Relaxed structures: ThPtPb

In ThPtPb, a fraction x of the Pt atoms was replaced by Fe. Every composition used one cell of 9 atoms with 3 of these sites, and the atoms and the lattice relaxed.

Th3FePt2Pb3 (P-6), relaxed in PBEsol:
{"group": "P-6", "cell": {"a": 7.547, "c": 4.187}, "sites": [["Fe", "1a", 0, 0, 0], ["Pb", "3j", 0.4005, 0.0759, 0], ["Pt", "1c", "1/3", "2/3", 0], ["Pt", "1f", "2/3", "1/3", 0.5], ["Th", "3k", 0.0715, 0.749, 0.5]]}

ThFePb (P-62m), spin-polarized, relaxed in PBEsol:
{"group": "P-62m", "cell": {"a": 7.446, "c": 4.011}, "sites": [["Fe", "1b", 0, 0, 0.5], ["Fe", "2c", "1/3", "2/3", 0], ["Pb", "3f", 0, 0.2519, 0], ["Th", "3g", 0, 0.5876, 0.5]]}
